Relaxed structures: Cd2Hg2ZnS5

In Cd2Hg2ZnS5, every Cd atom was replaced by Be, Mg, Sn or Pb. Each began in the structure of Cd2Hg2ZnS5, and the atoms and the lattice relaxed within its symmetry.

Cd2Hg2ZnS5 (I-4m2), relaxed in WC (SIESTA):
{"group": "I-4m2", "cell": {"a": 4.086, "c": 28.996}, "sites": [["Cd", "4e", 0, 0, 0.3013], ["Hg", "4e", 0, 0, 0.0945], ["S", "2c", 0, 0.5, 0.25], ["S", "4f", 0, 0.5, 0.0418], ["S", "4f", 0, 0.5, 0.6474], ["Zn", "2b", 0, 0, 0.5]]}

Be2Hg2ZnS5 (I-4m2), relaxed in PBEsol (our DFT code):
{"group": "I-4m2", "cell": {"a": 3.709, "c": 27.841}, "sites": [["Be", "4e", 0, 0, 0.2904], ["Hg", "4e", 0, 0, 0.1098], ["S", "2c", 0, 0.5, 0.25], ["S", "4f", 0, 0.5, 0.0488], ["S", "4f", 0, 0.5, 0.671], ["Zn", "2b", 0, 0, 0.5]]}

Mg2Hg2ZnS5 (I-4m2), relaxed in PBEsol (our DFT code):
{"group": "I-4m2", "cell": {"a": 4.016, "c": 28.374}, "sites": [["Hg", "4e", 0, 0, 0.0975], ["Mg", "4e", 0, 0, 0.2995], ["S", "2c", 0, 0.5, 0.25], ["S", "4f", 0, 0.5, 0.043], ["S", "4f", 0, 0.5, 0.6518], ["Zn", "2b", 0, 0, 0.5]]}

Sn2Hg2ZnS5 (I-4m2), unstable to distortion according to a learned potential, relaxed in PBEsol (our DFT code):
{"group": "I-4m2", "cell": {"a": 4.031, "c": 32.207}, "sites": [["Hg", "4e", 0, 0, 0.0856], ["S", "2c", 0, 0.5, 0.25], ["S", "4f", 0, 0.5, 0.0376], ["S", "4f", 0, 0.5, 0.6339], ["Sn", "4e", 0, 0, 0.3087], ["Zn", "2b", 0, 0, 0.5]]}

Pb2Hg2ZnS5 (I-4m2), unstable to distortion according to a learned potential, relaxed in PBEsol (our DFT code):
{"group": "I-4m2", "cell": {"a": 4.135, "c": 31.64}, "sites": [["Hg", "4e", 0, 0, 0.0837], ["Pb", "4e", 0, 0, 0.31], ["S", "2c", 0, 0.5, 0.25], ["S", "4f", 0, 0.5, 0.0366], ["S", "4f", 0, 0.5, 0.6305], ["Zn", "2b", 0, 0, 0.5]]}

Pb2Hg2ZnS5 (I-4m2), unstable to distortion according to a learned potential, relaxed in WC (SIESTA):
{"group": "I-4m2", "cell": {"a": 4.186, "c": 31.594}, "sites": [["Hg", "4e", 0, 0, 0.0833], ["Pb", "4e", 0, 0, 0.3099], ["S", "2c", 0, 0.5, 0.25], ["S", "4f", 0, 0.5, 0.0366], ["S", "4f", 0, 0.5, 0.6304], ["Zn", "2b", 0, 0, 0.5]]}

Pb2Hg2ZnS5 (I-4m2), held on the lattice of Cd2Hg2ZnS5, relaxed in r2SCAN (our DFT code):
{"group": "I-4m2", "cell": {"a": 4.081, "c": 29.236}, "sites": [["Hg", "4e", 0, 0, 0.0821], ["Pb", "4e", 0, 0, 0.3109], ["S", "2c", 0, 0.5, 0.25], ["S", "4f", 0, 0.5, 0.035], ["S", "4f", 0, 0.5, 0.6288], ["Zn", "2b", 0, 0, 0.5]]}

Pb2Hg2ZnS5 (I-4m2), held on the lattice of Cd2Hg2ZnS5, relaxed in PBEsol (our DFT code):
{"group": "I-4m2", "cell": {"a": 4.051, "c": 28.93}, "sites": [["Hg", "4e", 0, 0, 0.0822], ["Pb", "4e", 0, 0, 0.3109], ["S", "2c", 0, 0.5, 0.25], ["S", "4f", 0, 0.5, 0.0351], ["S", "4f", 0, 0.5, 0.6288], ["Zn", "2b", 0, 0, 0.5]]}
